Relaxed structures: CuTe

In a sheet of CuTe, one Te atom in 16 was replaced by As, Se or Sb. All runs used one cell of 32 atoms, in which the atoms and the in-plane lattice relaxed.

A sheet of CuTe, relaxed in r2SCAN:
32
Lattice="-6.4942 8.0062 0 -6.4942 -8.0062 0 0 0 16.9025" pbc="T T F"
Te -6.494 -4.003 6.553
Te -3.247 -4.003 6.553
Te -9.741 0 6.553
Te -6.494 0 6.553
Te -3.247 0 6.553
Te 0 0 6.553
Te -6.494 4.003 6.553
Te -3.247 4.003 6.553
Cu -6.494 -6.005 8.203
Cu -9.741 -2.002 8.203
Cu -6.494 -2.002 8.203
Cu -3.247 -2.002 8.203
Cu -9.741 2.002 8.203
Cu -6.494 2.002 8.203
Cu -3.247 2.002 8.203
Cu -6.494 6.005 8.203
Cu -8.118 -4.003 8.699
Cu -4.871 -4.003 8.699
Cu -11.365 0 8.699
Cu -8.118 0 8.699
Cu -4.871 0 8.699
Cu -1.624 0 8.699
Cu -8.118 4.003 8.699
Cu -4.871 4.003 8.699
Te -4.871 -6.005 10.35
Te -8.118 -2.002 10.35
Te -4.871 -2.002 10.35
Te -1.624 -2.002 10.35
Te -8.118 2.002 10.35
Te -4.871 2.002 10.35
Te -1.624 2.002 10.35
Te -4.871 6.005 10.35

As substituting for Te in a sheet of CuTe, 1 in 16, relaxed in r2SCAN:
32
Lattice="-6.4741 7.9248 0 -6.4741 -7.9248 0 0 0 16.9025" pbc="T T F"
Te -6.474 -4.026 6.525
Te -6.474 0 6.501
Te -6.474 4.026 6.525
Te -3.237 -3.962 6.565
Te -9.933 0 6.565
Te -3.015 0 6.565
Te -3.237 3.962 6.565
As 0 0 6.694
Cu -6.474 -5.952 8.175
Cu -9.807 -1.974 8.22
Cu -6.474 -1.975 8.156
Cu -3.142 -1.974 8.22
Cu -9.807 1.974 8.22
Cu -6.474 1.975 8.156
Cu -3.142 1.974 8.22
Cu -6.474 5.952 8.175
Cu -8.152 0 8.563
Cu -4.796 0 8.563
Cu -8.059 -3.941 8.708
Cu -4.889 -3.941 8.708
Cu -8.059 3.941 8.708
Cu -4.889 3.941 8.708
Cu -11.536 0 8.771
Cu -1.412 0 8.771
Te -8.103 -1.929 10.313
Te -4.845 -1.929 10.313
Te -8.103 1.929 10.313
Te -4.845 1.929 10.313
Te -8.084 -5.906 10.41
Te -4.864 -5.906 10.41
Te -8.084 5.906 10.41
Te -4.864 5.906 10.41

As substituting for Te in a sheet of CuTe, 1 in 16, relaxed in PBEsol:
32
Lattice="-6.3061 7.8068 0 -6.3061 -7.8068 0 0 0 16.9025" pbc="T T F"
Te -6.306 -3.965 6.508
Te -3.153 -3.903 6.536
Te -9.642 0 6.533
Te -6.306 0 6.481
Te -2.97 0 6.533
Te -3.153 3.903 6.536
Te -6.306 3.965 6.508
As 0 0 6.674
Cu -6.306 -1.946 8.145
Cu -6.306 1.946 8.145
Cu -6.306 -5.865 8.17
Cu -9.541 -1.946 8.203
Cu -3.071 -1.946 8.203
Cu -9.541 1.946 8.203
Cu -3.071 1.946 8.203
Cu -6.306 5.865 8.17
Cu -7.929 0 8.598
Cu -4.683 0 8.598
Cu -7.861 -3.881 8.72
Cu -4.752 -3.881 8.72
Cu -7.861 3.881 8.72
Cu -4.752 3.881 8.72
Cu -11.18 0 8.762
Cu -1.432 0 8.762
Te -7.885 -1.905 10.349
Te -4.727 -1.905 10.349
Te -7.885 1.905 10.349
Te -4.727 1.905 10.349
Te -7.879 -5.823 10.424
Te -4.733 -5.823 10.424
Te -7.879 5.823 10.424
Te -4.733 5.823 10.424

Se substituting for Te in a sheet of CuTe, 1 in 16, relaxed in r2SCAN (doubtful: the cells may differ in a second way, such as a distortion that only some of them made, so their differences needn't come from the stated change):
32
Lattice="-6.6449 7.9157 0 -6.6449 -7.9157 0 0 0 16.9025" pbc="T T F"
Te -6.645 0 6.512
Te -6.645 -4.077 6.561
Te -3.322 -3.958 6.573
Te -9.791 0 6.571
Te -3.499 0 6.571
Te -3.322 3.958 6.573
Te -6.645 4.077 6.561
Se 0 0 6.852
Cu -9.838 -1.972 8.234
Cu -6.645 -2.037 8.165
Cu -3.452 -1.972 8.234
Cu -9.838 1.972 8.234
Cu -6.645 2.037 8.165
Cu -3.452 1.972 8.234
Cu -6.645 -5.984 8.28
Cu -6.645 5.984 8.28
Cu -11.531 0 8.549
Cu -1.759 0 8.549
Cu -8.301 -4.002 8.661
Cu -4.989 -4.002 8.661
Cu -8.122 0 8.744
Cu -5.167 0 8.744
Cu -8.301 4.002 8.661
Cu -4.989 4.002 8.661
Te -11.549 -1.907 10.29
Te -1.74 -1.907 10.29
Te -11.549 1.907 10.29
Te -1.74 1.907 10.29
Te -8.243 -2.044 10.362
Te -5.047 -2.044 10.362
Te -8.243 2.044 10.362
Te -5.047 2.044 10.362

Se substituting for Te in a sheet of CuTe, 1 in 16, relaxed in PBEsol:
32
Lattice="-6.3071 7.8866 0 -6.3071 -7.8866 0 0 0 16.9025" pbc="T T F"
Te -6.307 -3.967 6.517
Te -3.154 -3.943 6.528
Te -9.472 0 6.535
Te -6.307 0 6.509
Te -3.143 0 6.535
Te -3.154 3.943 6.528
Te -6.307 3.967 6.517
Se 0 0 6.773
Cu -6.307 -5.936 8.172
Cu -9.44 -1.978 8.181
Cu -6.307 -1.983 8.159
Cu -3.174 -1.978 8.181
Cu -9.44 1.978 8.181
Cu -6.307 1.983 8.159
Cu -3.174 1.978 8.181
Cu -6.307 5.936 8.172
Cu -7.87 -3.953 8.716
Cu -4.744 -3.953 8.716
Cu -11.002 0 8.699
Cu -7.868 0 8.699
Cu -4.746 0 8.699
Cu -1.612 0 8.699
Cu -7.87 3.953 8.716
Cu -4.744 3.953 8.716
Te -11.031 -1.964 10.369
Te -7.876 -1.971 10.368
Te -4.738 -1.971 10.368
Te -1.583 -1.964 10.369
Te -11.031 1.964 10.369
Te -7.876 1.971 10.368
Te -4.738 1.971 10.368
Te -1.583 1.964 10.369

Sb substituting for Te in a sheet of CuTe, 1 in 16, relaxed in r2SCAN:
32
Lattice="-6.5187 7.9254 0 -6.5187 -7.9254 0 0 0 16.9025" pbc="T T F"
Te -6.519 -4.061 6.539
Te -6.519 0 6.516
Sb 0 0 6.466
Te -6.519 4.061 6.539
Te -3.259 -3.963 6.569
Te -9.896 0 6.56
Te -3.142 0 6.56
Te -3.259 3.963 6.569
Cu -6.519 -5.943 8.241
Cu -9.841 -1.969 8.23
Cu -6.519 -1.985 8.171
Cu -3.197 -1.969 8.23
Cu -9.841 1.969 8.23
Cu -6.519 1.985 8.171
Cu -3.197 1.969 8.23
Cu -6.519 5.943 8.241
Cu -8.167 0 8.618
Cu -4.87 0 8.618
Cu -8.137 -3.946 8.699
Cu -4.9 -3.946 8.699
Cu -11.583 0 8.732
Cu -1.454 0 8.732
Cu -8.137 3.946 8.699
Cu -4.9 3.946 8.699
Te -8.147 -1.957 10.329
Te -4.891 -1.957 10.329
Te -8.147 1.957 10.329
Te -4.891 1.957 10.329
Te -8.153 -5.928 10.391
Te -4.884 -5.928 10.391
Te -8.153 5.928 10.391
Te -4.884 5.928 10.391

Sb substituting for Te in a sheet of CuTe, 1 in 16, relaxed in PBEsol:
32
Lattice="-6.3569 7.8129 0 -6.3569 -7.8129 0 0 0 16.9025" pbc="T T F"
Te -6.357 -4.01 6.522
Te -3.178 -3.906 6.544
Te -9.615 0 6.531
Te -6.357 0 6.498
Te -3.099 0 6.531
Sb 0 0 6.454
Te -3.178 3.906 6.544
Te -6.357 4.01 6.522
Cu -6.357 -5.864 8.235
Cu -6.357 -1.964 8.155
Cu -9.583 -1.941 8.213
Cu -3.131 -1.941 8.213
Cu -9.583 1.941 8.213
Cu -3.131 1.941 8.213
Cu -6.357 1.964 8.155
Cu -6.357 5.864 8.235
Cu -7.945 -3.892 8.713
Cu -4.769 -3.892 8.713
Cu -11.241 0 8.725
Cu -7.951 0 8.651
Cu -4.763 0 8.651
Cu -1.473 0 8.725
Cu -7.945 3.892 8.713
Cu -4.769 3.892 8.713
Te -4.759 -5.85 10.405
Te -1.598 -1.963 10.405
Te -7.938 -1.935 10.358
Te -4.776 -1.935 10.358
Te -7.938 1.935 10.358
Te -4.776 1.935 10.358
Te -1.598 1.963 10.405
Te -4.759 5.85 10.405
